Crystal record: NaTbO2 (R-3m)

NaTbO2 was built from NaTbS2 (R-3m) by replacing S by O.

Method
The geometry is from PBEsol (VASP, 520 eV cutoff) under symmetry constraints. Single-point runs followed with PBEsol+SOC (VASP). Values from the hybrid HSE06 (VASP) follow a separate relaxation.

Computing times, on virtual CPUs of a shared Intel Xeon server
Method | k-points | One run
PBEsol (VASP) | 9×9×9 | 3.2 min on 6 CPUs
PBEsol+SOC (VASP) | 9×9×9 | 21 min on 2 CPUs
r2SCAN (VASP) | 9×9×9 | 6 min on 16 CPUs
rMS-RPBEl (VASP) | 9×9×9 | 6.5 min on 16 CPUs
HSE06 (VASP) | 5×5×5 | 16 min on 16 CPUs
One run is the wall time to compute the 4-atom cell from scratch, at fixed geometry with those k-points, plus any analysis of its bands, orbitals and charges, which differs between methods. Semilocal runs correct the energies, forces and stresses of HSE06 (VASP) for a coarse k-mesh, and a single run's time leaves them out.

PBEsol: Without U the 4f levels lie too near the Fermi level. HSE06: An open 4f shell can settle in one of several states. PBEsol+SOC: Without U the 4f levels lie too near the Fermi level; the spins' axis needn't be the easy one; such a functional's orbital moments tend to be too small, by 30 to 50% in metallic Fe and Co and several times over in CoO; the orbital moments and any gap depend on which of an open shell's states the run finds, which needn't be the lowest. The HSE06 k-mesh is coarse, which can put its gap about 0.05 eV off. The spins were started parallel, and another order may lie lower.

Structure
The crystal is trigonal (R-3m). Its primitive cell in extended XYZ format, in Å:
4
Lattice="1.7045 2.9523 0 -1.7045 2.9523 0 0 -1.9682 5.5131" pbc="T T T"
Na 0 0 0
O 0 0 3.933
O 0 3.936 1.58
Tb 0 1.968 2.757

Na has 6 O at 2.52 Å; Tb has 6 O at 2.29 Å.

Properties
Method | Band gap (eV) | Formation energy (eV/atom) | Spin moment per atom (μB) | Volume per atom (Å³)
PBEsol | 0.19 | −2.819 | 1.50 | 13.87
HSE06 | 4.51 | n/a | 1.50 | 14.17
PBEsol+SOC | 0.05 | n/a | 1.48 | n/a

The PBEsol gap is so narrow that the bands may be crossed or inverted.

Stability
At 0 K, the machine-learned potential MACE-MPA-0 finds no imaginary vibration in a supercell of 16 atoms.